Crystal record: ZnSnO3 (P2/c)

The starting structure is that of In2O3 (Pbcn), with In replaced by equal parts of Zn and Sn in one ordered arrangement.

The DFT code relaxed the cell in PBE, with the DFT code's soft PAW datasets, plane waves to 420 eV, Gaussian smearing of 0.02 eV. A copy was also relaxed with the machine-learned potential MACE-MPA-0+D3(BJ) and r2SCAN.

Computing times, on virtual CPUs of a shared Intel Xeon (Granite Rapids) server
Method | k-points | One run
PBE | 3×4×4 | 92 s on 1 CPU
r2SCAN | 3×4×4 | 90 s on 1 CPU
MACE-MPA-0+D3(BJ) | n/a | under 1 s on 1 CPU
One run is the wall time to compute the 20-atom cell from scratch, at fixed geometry with those k-points, plus any analysis of its bands, orbitals and charges, which differs between methods.

{"space_group": "P2/c (No. 13)", "abc_angstrom": [7.973, 5.298, 5.537], "angles": [90, 91.02, 90], "sites": [["O", "4g", 0.1362, 0.6124, 0.1071], ["O", "4g", 0.3379, 0.0877, 0.0963], ["O", "2e", 0, 0.0483, 0.25], ["O", "2f", 0.5, 0.5378, 0.25], ["Zn", "4g", 0.582, 0.2539, 0.0271], ["Sn", "4g", 0.132, 0.2493, 0.9652]]}

Zn has 6 O at 1.99 to 2.48 Å; Sn has 6 O at 1.98 to 2.29 Å.

At 0 K, PBE finds no imaginary vibration at the zone centre.

Property | Method and value
Formation energy (eV/atom) | PBE gives −1.355, MACE-MPA-0+D3(BJ) gives −1.622, r2SCAN gives −1.585
Volume per atom (Å³) | PBE gives 11.69, MACE-MPA-0+D3(BJ) gives 11.37, r2SCAN gives 11.12
Bulk modulus (GPa) | PBE gives 91, MACE-MPA-0+D3(BJ) gives 131, r2SCAN gives 126
Highest TO phonon at Γ (cm⁻¹) | PBE gives 651, MACE-MPA-0+D3(BJ) gives 631, r2SCAN gives 685

It has no band gap in PBE. The force field rigid-ion Morse has no result, as it relaxes the parent to another structure.

A sample of this composition has been made, with a cell that fits R3c (quoted by Fan et al., 2014).